Relaxed structures: CuAlSe2

In CuAlSe2, one Al atom in 8 was replaced by Li, Ag or Te. All runs used one cell of 32 atoms, in which the atoms and the lattice relaxed.

Li substituting for Al in CuAlSe2 (I-42d), 1 in 8, relaxed in r2SCAN:
{"group": "I-4", "cell": {"a": 7.874, "c": 22.362}, "sites": [["Al", "2a", 0, 0, 0], ["Al", "2b", 0, 0, 0.5], ["Al", "2c", 0, 0.5, 0.25], ["Al", "8g", 0.2444, 0.2449, 0.3741], ["Cu", "4e", 0, 0, 0.2546], ["Cu", "4f", 0, 0.5, 0.5038], ["Cu", "8g", 0.2455, 0.7516, 0.3758], ["Li", "2d", 0, 0.5, 0.75], ["Se", "8g", 0.0009, 0.2542, 0.44], ["Se", "8g", 0.0017, 0.7501, 0.1877], ["Se", "8g", 0.0021, 0.2464, 0.9361], ["Se", "8g", 0.0023, 0.2472, 0.6847]]}

Li substituting for Al in CuAlSe2 (I-42d), 1 in 8, relaxed in PBEsol:
{"group": "I-4", "cell": {"a": 7.813, "c": 22.31}, "sites": [["Al", "2a", 0, 0, 0], ["Al", "2b", 0, 0, 0.5], ["Al", "2c", 0, 0.5, 0.25], ["Al", "8g", 0.244, 0.7554, 0.6262], ["Cu", "4e", 0, 0, 0.2539], ["Cu", "4f", 0, 0.5, 0.5039], ["Cu", "8g", 0.2448, 0.7499, 0.3757], ["Li", "2d", 0, 0.5, 0.75], ["Se", "8g", 0.0006, 0.2469, 0.1878], ["Se", "8g", 0.0009, 0.7511, 0.9358], ["Se", "8g", 0.0011, 0.7432, 0.4399], ["Se", "8g", 0.0057, 0.2464, 0.6853]]}

Ag substituting for Al in CuAlSe2 (I-42d), 1 in 8, spin-polarized, relaxed in r2SCAN:
{"group": "I-4", "cell": {"a": 7.897, "c": 22.41}, "sites": [["Ag", "2d", 0, 0.5, 0.75], ["Al", "2a", 0, 0, 0], ["Al", "2b", 0, 0, 0.5], ["Al", "2c", 0, 0.5, 0.25], ["Al", "8g", 0.2439, 0.2474, 0.3751], ["Cu", "4e", 0, 0, 0.2538], ["Cu", "4f", 0, 0.5, 0.505], ["Cu", "8g", 0.2437, 0.7473, 0.3771], ["Se", "8g", 0.0018, 0.2553, 0.4411], ["Se", "8g", 0.0019, 0.2453, 0.9359], ["Se", "8g", 0.0024, 0.7496, 0.1878], ["Se", "8g", 0.004, 0.2379, 0.6821]]}

Ag substituting for Al in CuAlSe2 (I-42d), 1 in 8, spin-polarized, relaxed in PBEsol:
{"group": "I-4", "cell": {"a": 7.838, "c": 22.33}, "sites": [["Ag", "2d", 0, 0.5, 0.75], ["Al", "2a", 0, 0, 0], ["Al", "2b", 0, 0, 0.5], ["Al", "2c", 0, 0.5, 0.25], ["Al", "8g", 0.2446, 0.2463, 0.3747], ["Cu", "4e", 0, 0, 0.253], ["Cu", "4f", 0, 0.5, 0.505], ["Cu", "8g", 0.2429, 0.7458, 0.3769], ["Se", "8g", 0.0001, 0.7524, 0.1878], ["Se", "8g", 0.0002, 0.2577, 0.4408], ["Se", "8g", 0.0012, 0.752, 0.9357], ["Se", "8g", 0.0075, 0.2379, 0.6831]]}

Te substituting for Al in CuAlSe2 (I-42d), 1 in 8, spin-polarized, relaxed in r2SCAN:
32
Lattice="5.6085 -5.6453 0.0331 -5.5944 -5.6312 0.0634 0.0236 5.7359 -11.2789" pbc="T T T"
Se -1.151 1.898 -10.189
Se -4.243 -1.334 -9.876
Se -1.443 -4.134 -9.755
Se 1.389 -1.313 -9.808
Te -2.088 -0.238 -8.754
Al 2.789 0.064 -8.417
Cu -0.003 3.002 -8.399
Cu -0.021 -2.759 -8.269
Se 1.363 -4.224 -6.993
Se 4.14 -1.318 -6.978
Se 1.294 1.392 -7.04
Se -1.32 -1.681 -6.591
Al -0.01 -5.525 -5.577
Cu 2.695 -2.821 -5.641
Al 0.031 -0.022 -5.513
Cu -2.952 -2.971 -5.395
Se 4.222 -4.161 -4.251
Se 1.322 -7.006 -4.162
Se 1.441 -1.375 -4.116
Se -1.417 -4.266 -4.048
Cu 2.816 -5.577 -2.912
Al -0.009 -2.772 -2.787
Al -0.027 -8.413 -2.746
Cu -2.806 -5.621 -2.61
Se 1.435 -4.208 -1.477
Se -1.417 -1.283 -1.496
Se -1.404 -7.071 -1.283
Se -4.234 -4.128 -1.343
Al 2.776 -8.277 -0.047
Cu 0.062 -5.598 -0.017
Al 2.769 -2.865 -0.003
Cu -0.024 -11.227 0.089

Te substituting for Al in CuAlSe2 (I-42d), 1 in 8, spin-polarized, relaxed in PBEsol:
32
Lattice="5.5557 -5.5962 0.0331 -5.5458 -5.5863 0.0684 0.0306 5.6934 -11.2382" pbc="T T T"
Cu 0.012 -5.436 -11.135
Se -1.098 1.9 -10.146
Se -4.218 -1.299 -9.801
Se 1.347 -1.297 -9.764
Se -1.398 -4.094 -9.713
Te -2.017 -0.242 -8.701
Al 2.772 0.069 -8.384
Cu 0 2.995 -8.351
Cu -0.031 -2.698 -8.264
Se 1.382 -4.186 -7.038
Se 1.264 1.401 -7.021
Se 4.098 -1.326 -6.935
Se -1.32 -1.717 -6.548
Al 0.012 -5.459 -5.575
Cu 2.655 -2.801 -5.638
Al 0.02 -0.028 -5.492
Cu -2.957 -2.977 -5.364
Se 4.148 -4.111 -4.248
Se 1.338 -6.938 -4.144
Se 1.455 -1.375 -4.109
Se -1.425 -4.238 -4.035
Cu 2.8 -5.52 -2.899
Al -0.012 -2.749 -2.77
Al -0.033 -8.336 -2.732
Cu -2.781 -5.584 -2.603
Se 1.423 -4.199 -1.464
Se -1.4 -1.239 -1.481
Se -1.394 -6.981 -1.261
Se -4.198 -4.128 -1.338
Al 2.744 -8.206 -0.045
Cu 0.065 -5.551 -0.004
Al 2.734 -2.828 0.014
